Relaxed structures from a DFT study of Rh on In's site in InAs (F-43m)

They can include metastable forms and reference structures, such as a clean host or a free molecule. Learned potentials proposed many of the starting structures, and made any amorphous part.

A periodic cell (As27In26Rh, charge -2, net moment 2 μB), relaxed in DD-RSH-CAM:
54
Lattice="9.1235 0 -9.1235 0 9.1235 -9.1235 9.1235 9.1235 0" pbc="T T T"
In 12.134 12.098 -18.175
In 15.265 15.28 -18.182
As 16.874 16.896 -16.882
As 10.591 10.501 -16.775
As 13.691 13.691 -16.748
In 18.181 15.284 -15.266
In 15.259 18.199 -15.257
In 12.161 9.162 -15.207
In 9.194 12.099 -15.232
In 15.197 12.186 -15.194
In 12.176 15.186 -15.197
As 10.646 7.589 -13.694
As 7.596 10.641 -13.692
As 13.684 10.647 -13.686
As 10.626 13.691 -13.68
As 16.75 13.691 -13.688
As 13.687 16.735 -13.684
In 9.126 9.118 -12.174
In 15.207 9.16 -12.163
In 12.176 12.185 -12.173
In 15.198 15.185 -12.17
In 12.145 6.072 -12.143
In 18.181 12.093 -12.127
In 6.095 12.174 -12.149
In 9.192 15.278 -12.109
In 12.112 18.199 -12.112
As 10.642 4.501 -10.641
As 7.607 7.585 -10.639
As 13.693 7.59 -10.647
As 16.782 10.483 -10.59
As 4.552 10.641 -10.649
As 10.643 10.65 -10.643
As 7.603 13.725 -10.645
As 13.682 13.69 -10.618
As 10.489 16.894 -10.498
In 15.245 12.092 -9.187
In 12.102 15.282 -9.186
Rh 9.13 0.136 -9.121
In 9.124 6.035 -9.121
In 6.071 9.118 -9.12
In 12.175 9.118 -9.125
In 9.122 12.196 -9.123
As 7.605 4.501 -7.602
As 4.551 7.59 -7.6
As 10.64 7.585 -7.605
As 7.602 10.65 -7.603
As 13.692 10.642 -7.596
As 10.642 13.723 -7.602
In 6.102 6.072 -6.101
In 9.121 9.118 -6.07
In 12.154 12.178 -6.092
As 4.562 4.564 -4.56
As 7.599 7.589 -4.553
As 10.65 10.643 -4.555

A periodic cell (As27In26Rh, charge -4), relaxed in DD-RSH-CAM:
54
Lattice="9.1235 0 -9.1235 0 9.1235 -9.1235 9.1235 9.1235 0" pbc="T T T"
In 12.067 12.05 -18.129
In 15.267 15.301 -18.119
As 10.399 10.388 -16.975
As 13.669 13.656 -16.771
As 16.801 16.949 -16.803
In 12.068 9.26 -15.307
In 9.238 12.047 -15.308
In 18.121 15.299 -15.27
In 15.169 12.189 -15.164
In 12.152 15.129 -15.215
In 15.191 18.194 -15.194
As 10.639 7.619 -13.732
As 13.682 10.593 -13.688
As 7.584 10.674 -13.702
As 10.592 13.656 -13.705
As 16.774 13.656 -13.665
As 13.688 16.638 -13.686
In 9.12 9.134 -12.196
In 12.198 12.188 -12.209
In 15.222 15.134 -12.155
In 12.187 18.191 -12.175
In 12.141 6.129 -12.14
In 15.298 9.265 -12.062
In 18.136 12.045 -12.063
In 6.115 12.222 -12.132
In 9.249 15.302 -12.099
As 10.655 4.508 -10.654
As 4.551 10.675 -10.657
As 10.646 10.663 -10.651
As 7.608 7.591 -10.641
As 13.727 7.62 -10.636
As 13.704 13.655 -10.607
As 7.619 13.785 -10.625
As 10.575 16.944 -10.569
As 16.967 10.392 -10.395
In 15.299 12.05 -9.232
In 12.108 15.293 -9.25
In 9.123 6.019 -9.121
In 6.059 9.134 -9.124
In 12.189 9.134 -9.118
In 9.126 12.218 -9.121
Rh 9.126 18.065 -9.127
As 7.587 4.509 -7.589
As 4.52 7.617 -7.609
As 10.639 7.589 -7.604
As 7.602 10.662 -7.595
As 13.694 10.676 -7.584
As 10.632 13.784 -7.617
In 3.011 3.099 -6.105
In 6.106 6.13 -6.098
In 9.13 9.133 -6.047
As 4.562 4.605 -4.558
As 7.606 7.623 -4.511
As 10.665 10.672 -4.542

A periodic cell (As27In26Rh, charge -3, net moment 1 μB), relaxed in DD-RSH-CAM:
54
Lattice="9.1235 0 -9.1235 0 9.1235 -9.1235 9.1235 9.1235 0" pbc="T T T"
In 12.095 12.108 -18.15
In 15.271 15.252 -18.156
As 10.484 10.487 -16.88
As 16.9 16.854 -16.888
As 13.676 13.68 -16.74
In 12.093 9.217 -15.273
In 9.217 12.111 -15.272
In 18.163 15.246 -15.263
In 15.286 18.18 -15.28
In 15.173 12.171 -15.176
In 12.18 15.188 -15.191
As 10.639 7.596 -13.725
As 13.682 10.598 -13.688
As 7.602 10.655 -13.717
As 10.632 13.681 -13.695
As 16.731 13.682 -13.678
As 13.684 16.757 -13.687
In 9.126 9.124 -12.195
In 6.088 12.164 -12.155
In 12.192 12.171 -12.198
In 15.191 15.194 -12.179
In 12.155 6.117 -12.146
In 15.274 9.22 -12.097
In 18.157 12.116 -12.103
In 9.214 15.25 -12.102
In 12.089 18.179 -12.087
As 10.65 10.646 -10.651
As 10.651 4.533 -10.65
As 7.6 7.602 -10.645
As 13.731 7.601 -10.635
As 4.527 10.653 -10.643
As 7.6 13.71 -10.646
As 13.691 13.682 -10.637
As 16.877 10.502 -10.498
As 10.478 16.854 -10.476
In 15.271 12.115 -9.213
In 12.105 15.248 -9.207
Rh 9.118 0.014 -9.129
In 9.124 6.052 -9.122
In 6.052 9.125 -9.119
In 12.195 9.125 -9.123
In 9.125 12.189 -9.121
As 7.595 4.535 -7.594
As 4.519 7.598 -7.607
As 10.645 7.601 -7.6
As 7.596 10.646 -7.595
As 13.721 10.653 -7.602
As 10.652 13.707 -7.594
In 3.044 3.039 -6.082
In 6.096 6.118 -6.09
In 9.123 9.126 -6.049
As 4.563 4.58 -4.557
As 7.611 7.6 -4.516
As 10.647 10.655 -4.527

A periodic cell (As27In26Rh, net moment 2 μB), relaxed in DD-RSH-CAM:
54
Lattice="9.1235 0 -9.1235 0 9.1235 -9.1235 9.1235 9.1235 0" pbc="T T T"
As 10.501 10.519 -16.861
As 16.866 16.779 -16.852
As 13.681 13.691 -16.73
In 12.119 9.178 -15.247
In 9.15 12.151 -15.244
In 15.195 12.17 -15.199
As 10.659 7.611 -13.693
As 7.625 10.646 -13.69
As 13.682 10.637 -13.687
As 10.644 13.691 -13.687
As 16.721 13.694 -13.685
As 13.683 16.764 -13.686
In 6.075 6.098 -12.167
In 9.134 9.117 -12.164
In 12.173 12.17 -12.173
In 9.1 3.036 -12.131
In 15.247 9.178 -12.127
As 13.702 7.612 -10.655
As 10.648 4.564 -10.648
As 7.604 7.604 -10.641
As 4.552 10.645 -10.622
As 10.652 10.645 -10.649
As 7.599 13.664 -10.649
As 13.684 13.693 -10.641
As 16.859 10.533 -10.52
As 10.509 16.782 -10.51
In 6.122 3.031 -9.143
In 12.12 3.024 -9.098
In 3.022 6.098 -9.102
In 9.125 6.078 -9.123
In 6.081 9.117 -9.113
In 12.168 9.116 -9.131
In 9.125 12.156 -9.121
Rh 9.113 18.195 -9.13
As 7.601 4.564 -7.598
As 4.55 7.613 -7.588
As 10.642 7.604 -7.604
As 7.596 10.645 -7.596
As 13.696 10.643 -7.622
As 10.651 13.661 -7.593
In 6.141 0.027 -6.133
In 3.055 3.029 -6.071
In 0.018 6.093 -6.092
In 6.079 6.094 -6.075
In 12.171 6.094 -6.078
In 9.115 9.117 -6.079
As 4.564 4.557 -4.559
As 10.624 10.647 -4.554
As 7.592 7.611 -4.548
In 2.985 0.028 -2.985
In 6.076 3.03 -3.045
In 3.05 6.094 -3.042
In 9.114 6.094 -3.025
In 6.105 6.097 -0.01

A periodic cell (As27In26Rh, charge -1, net moment 3 μB), relaxed in DD-RSH-CAM:
54
Lattice="9.1235 0 -9.1235 0 9.1235 -9.1235 9.1235 9.1235 0" pbc="T T T"
In 12.127 12.127 -18.213
In 15.238 15.249 -18.203
As 10.524 10.535 -16.849
As 16.803 16.823 -16.786
As 13.682 13.679 -16.736
In 9.098 6.126 -15.219
In 6.11 9.123 -15.214
In 12.126 9.184 -15.245
In 9.162 12.127 -15.244
In 15.201 12.179 -15.188
In 12.173 15.198 -15.197
As 10.656 7.617 -13.692
As 13.691 10.636 -13.679
As 7.611 10.659 -13.679
As 10.636 13.68 -13.687
As 16.745 13.681 -13.671
As 13.691 16.73 -13.678
In 6.088 6.077 -12.158
In 12.173 6.108 -12.153
In 9.134 9.132 -12.163
In 12.182 12.179 -12.168
In 9.105 3.01 -12.112
In 3.03 9.122 -12.136
In 15.257 9.185 -12.111
In 6.101 12.189 -12.148
In 9.17 15.249 -12.132
As 10.658 4.562 -10.642
As 7.61 7.606 -10.636
As 13.707 7.618 -10.637
As 4.569 10.658 -10.638
As 10.653 10.657 -10.638
As 7.616 13.716 -10.632
As 13.7 13.68 -10.622
As 10.585 16.823 -10.564
As 16.854 10.546 -10.513
In 6.133 3.01 -9.137
In 3.028 6.125 -9.145
In 9.132 6.075 -9.116
In 6.082 9.131 -9.113
In 12.18 9.133 -9.115
In 9.132 12.186 -9.113
Rh 9.125 18.191 -9.121
As 7.607 4.562 -7.587
As 4.557 7.616 -7.589
As 10.65 7.606 -7.596
As 7.608 10.656 -7.593
As 13.694 10.659 -7.591
As 10.649 13.715 -7.595
In 3.044 3.066 -6.076
In 6.096 6.107 -6.072
In 9.13 9.132 -6.066
As 4.571 4.579 -4.551
As 10.652 10.659 -4.551
As 7.609 7.618 -4.536

A periodic cell (As27In26Rh, charge -1, net moment 3 μB), relaxed in HSE06:
54
Lattice="9.1235 0 -9.1235 0 9.1235 -9.1235 9.1235 9.1235 0" pbc="T T T"
In 12.127 12.127 -18.213
In 15.238 15.249 -18.203
As 10.524 10.535 -16.849
As 16.803 16.823 -16.786
As 13.682 13.679 -16.736
In 9.098 6.126 -15.219
In 6.11 9.123 -15.214
In 12.126 9.184 -15.245
In 9.162 12.127 -15.244
In 15.201 12.179 -15.188
In 12.173 15.198 -15.197
As 10.656 7.617 -13.692
As 13.691 10.636 -13.679
As 7.611 10.659 -13.679
As 10.636 13.68 -13.687
As 16.745 13.681 -13.671
As 13.691 16.73 -13.678
In 6.088 6.077 -12.158
In 12.173 6.108 -12.153
In 9.134 9.132 -12.163
In 12.182 12.179 -12.168
In 9.105 3.01 -12.112
In 3.03 9.122 -12.136
In 15.257 9.185 -12.111
In 6.101 12.189 -12.148
In 9.17 15.249 -12.132
As 10.658 4.562 -10.642
As 7.61 7.606 -10.636
As 13.707 7.618 -10.637
As 4.569 10.658 -10.638
As 10.653 10.657 -10.638
As 7.616 13.716 -10.632
As 13.7 13.68 -10.622
As 10.585 16.823 -10.564
As 16.854 10.546 -10.513
In 6.133 3.01 -9.137
In 3.028 6.125 -9.145
In 9.132 6.075 -9.116
In 6.082 9.131 -9.113
In 12.18 9.133 -9.115
In 9.132 12.186 -9.113
Rh 9.125 18.191 -9.121
As 7.607 4.562 -7.587
As 4.557 7.616 -7.589
As 10.65 7.606 -7.596
As 7.608 10.656 -7.593
As 13.694 10.659 -7.591
As 10.649 13.715 -7.595
In 3.044 3.066 -6.076
In 6.096 6.107 -6.072
In 9.13 9.132 -6.066
As 4.571 4.579 -4.551
As 10.652 10.659 -4.551
As 7.609 7.618 -4.536
